Relaxed structures: CdSn4Te5

In CdSn4Te5, every Sn atom was replaced by Ge or Pb. Each began in the structure of CdSn4Te5, and the atoms and the lattice relaxed within its symmetry.

CdSn4Te5 (I4/mmm), relaxed in rMS-RPBEl (VASP):
{"group": "I4/mmm", "cell": {"a": 4.46, "c": 31.338}, "sites": [["Cd", "2a", 0, 0, 0], ["Sn", "4e", 0, 0, 0.1996], ["Sn", "4e", 0, 0, 0.4015], ["Te", "2b", 0, 0, 0.5], ["Te", "4e", 0, 0, 0.0976], ["Te", "4e", 0, 0, 0.3006]]}

CdSn4Te5 (I4/mmm), relaxed in HSE06 (our DFT code):
{"group": "I4/mmm", "cell": {"a": 4.47, "c": 31.342}, "sites": [["Cd", "2a", 0, 0, 0], ["Sn", "4e", 0, 0, 0.2003], ["Sn", "4e", 0, 0, 0.4023], ["Te", "2b", 0, 0, 0.5], ["Te", "4e", 0, 0, 0.0963], ["Te", "4e", 0, 0, 0.3001]]}

CdSn4Te5 (I4/mmm), relaxed in HSEsol (our DFT code):
{"group": "I4/mmm", "cell": {"a": 4.413, "c": 30.979}, "sites": [["Cd", "2a", 0, 0, 0], ["Sn", "4e", 0, 0, 0.1998], ["Sn", "4e", 0, 0, 0.4019], ["Te", "2b", 0, 0, 0.5], ["Te", "4e", 0, 0, 0.0967], ["Te", "4e", 0, 0, 0.3004]]}

CdGe4Te5 (I4/mmm), unstable to distortion according to a learned potential, relaxed in PBEsol (our DFT code):
{"group": "I4/mmm", "cell": {"a": 4.184, "c": 29.62}, "sites": [["Cd", "2a", 0, 0, 0], ["Ge", "4e", 0, 0, 0.2], ["Ge", "4e", 0, 0, 0.3994], ["Te", "2b", 0, 0, 0.5], ["Te", "4e", 0, 0, 0.1013], ["Te", "4e", 0, 0, 0.3004]]}

CdGe4Te5 (I4/mmm), unstable to distortion according to a learned potential, relaxed in HSE06 (our DFT code):
{"group": "I4/mmm", "cell": {"a": 4.229, "c": 29.921}, "sites": [["Cd", "2a", 0, 0, 0], ["Ge", "4e", 0, 0, 0.1999], ["Ge", "4e", 0, 0, 0.3991], ["Te", "2b", 0, 0, 0.5], ["Te", "4e", 0, 0, 0.1013], ["Te", "4e", 0, 0, 0.3004]]}

CdGe4Te5 (I4/mmm), unstable to distortion according to a learned potential, relaxed in HSEsol (our DFT code):
{"group": "I4/mmm", "cell": {"a": 4.182, "c": 29.582}, "sites": [["Cd", "2a", 0, 0, 0], ["Ge", "4e", 0, 0, 0.2001], ["Ge", "4e", 0, 0, 0.3993], ["Te", "2b", 0, 0, 0.5], ["Te", "4e", 0, 0, 0.1011], ["Te", "4e", 0, 0, 0.3003]]}

CdPb4Te5 (I4/mmm), unstable to distortion according to a learned potential, relaxed in rMS-RPBEl (VASP):
{"group": "I4/mmm", "cell": {"a": 4.576, "c": 31.995}, "sites": [["Cd", "2a", 0, 0, 0], ["Pb", "4e", 0, 0, 0.199], ["Pb", "4e", 0, 0, 0.4024], ["Te", "2b", 0, 0, 0.5], ["Te", "4e", 0, 0, 0.0941], ["Te", "4e", 0, 0, 0.2996]]}

CdPb4Te5 (I4/mmm), unstable to distortion according to a learned potential, relaxed in HSEsol (our DFT code):
{"group": "I4/mmm", "cell": {"a": 4.513, "c": 31.556}, "sites": [["Cd", "2a", 0, 0, 0], ["Pb", "4e", 0, 0, 0.1988], ["Pb", "4e", 0, 0, 0.4023], ["Te", "2b", 0, 0, 0.5], ["Te", "4e", 0, 0, 0.0938], ["Te", "4e", 0, 0, 0.2995]]}

CdGe4Te5 (I4/mmm), held on the lattice of CdSn4Te5, relaxed in r2SCAN (our DFT code):
{"group": "I4/mmm", "cell": {"a": 4.474, "c": 31.423}, "sites": [["Cd", "2a", 0, 0, 0], ["Ge", "4e", 0, 0, 0.1904], ["Ge", "4e", 0, 0, 0.3965], ["Te", "2b", 0, 0, 0.5], ["Te", "4e", 0, 0, 0.1009], ["Te", "4e", 0, 0, 0.3057]]}

CdGe4Te5 (I4/mmm), held on the lattice of CdSn4Te5, relaxed in PBEsol (our DFT code):
{"group": "I4/mmm", "cell": {"a": 4.412, "c": 31.04}, "sites": [["Cd", "2a", 0, 0, 0], ["Ge", "4e", 0, 0, 0.195], ["Ge", "4e", 0, 0, 0.397], ["Te", "2b", 0, 0, 0.5], ["Te", "4e", 0, 0, 0.1019], ["Te", "4e", 0, 0, 0.3028]]}

CdGe4Te5 (I4/mmm), held on the lattice of CdSn4Te5, relaxed in HSE06 (our DFT code):
{"group": "I4/mmm", "cell": {"a": 4.469, "c": 31.342}, "sites": [["Cd", "2a", 0, 0, 0], ["Ge", "4e", 0, 0, 0.1909], ["Ge", "4e", 0, 0, 0.3963], ["Te", "2b", 0, 0, 0.5], ["Te", "4e", 0, 0, 0.1011], ["Te", "4e", 0, 0, 0.3054]]}

CdGe4Te5 (I4/mmm), held on the lattice of CdSn4Te5, relaxed in HSEsol (our DFT code):
{"group": "I4/mmm", "cell": {"a": 4.412, "c": 30.995}, "sites": [["Cd", "2a", 0, 0, 0], ["Ge", "4e", 0, 0, 0.1929], ["Ge", "4e", 0, 0, 0.3966], ["Te", "2b", 0, 0, 0.5], ["Te", "4e", 0, 0, 0.1013], ["Te", "4e", 0, 0, 0.3041]]}
